Computed properties of In2Ga5P3Sb4 (R3m)

The starting structure is that of GaSb (F-43m), with 3/7 of the Sb replaced by P and 2/7 of the Ga replaced by In in one ordered arrangement.

How was it computed?
Structure relaxed by r2SCAN in our DFT code. Relaxed separately: PBEsol (our DFT code) and the machine-learned potential PET-MAD-S 1.6.

Computing times, on virtual CPUs of a shared AMD EPYC server
Method | k-points | One run
r2SCAN (our DFT code) | 7×7×1 | 2.3 min on 1 CPU
r2SCAN (VASP) | 7×7×1 | not given
PBEsol (our DFT code) | 7×7×1 | 76 s on 1 CPU
r2SCAN+SOC (our DFT code) | 7×7×1 | 2 min on 4 CPUs
HSE06 (our DFT code) | 3×3×1 | 2.1 min on 1 CPU
PET-MAD-S 1.6 | n/a | under 1 s on 1 CPU
One run is the wall time to compute the 14-atom cell from scratch, at fixed geometry with those k-points, plus any analysis of its bands, orbitals and charges, which differs between methods. Semilocal runs correct the energies, forces and stresses of HSE06 (our DFT code) for a coarse k-mesh, and a single run's time leaves them out.

The formation energy's elemental references include orthorhombic P. The hardness isn't simulated, but is estimated as 0.151 times the shear modulus, by Teter's empirical rule. In tests on known covalent crystals, that was typically within 20% of the measured hardness, and at times 50% off. It leaves out the hardening of real samples by alloying, dopants and other defects.

Where are the atoms?
data_In2Ga5P3Sb4
_symmetry_space_group_name_H-M 'R3m'
_symmetry_Int_Tables_number 160
_cell_length_a 4.227
_cell_length_b 4.227
_cell_length_c 72.39
_cell_angle_alpha 90
_cell_angle_beta 90
_cell_angle_gamma 120
loop_
_atom_site_label
_atom_site_fract_x
_atom_site_fract_y
_atom_site_fract_z
P1 0 0 0.3236
P2 0 0 0.7455
P3 0 0 0.0321
Ga1 0 0 0.9994
Ga2 0 0 0.291
Ga3 0 0 0.5749
Ga4 0 0 0.8587
Ga5 0 0 0.1425
In1 0 0 0.4237
In2 0 0 0.7101
Sb1 0 0 0.6113
Sb2 0 0 0.8952
Sb3 0 0 0.1791
Sb4 0 0 0.4629

What is known of its stability?
At 0 K, PBEsol finds no imaginary vibration at the zone centre.

What does the calculation predict?
Property | r2SCAN | PBEsol | PET-MAD-S 1.6
Formation energy (eV/atom) | −0.282 | −0.157 | −0.286
Bulk modulus (GPa) | n/a | 58 | 57
Vickers hardness estimate (GPa) | n/a | 4.9 | 4.8
Shear modulus (GPa) | n/a | 32 | 32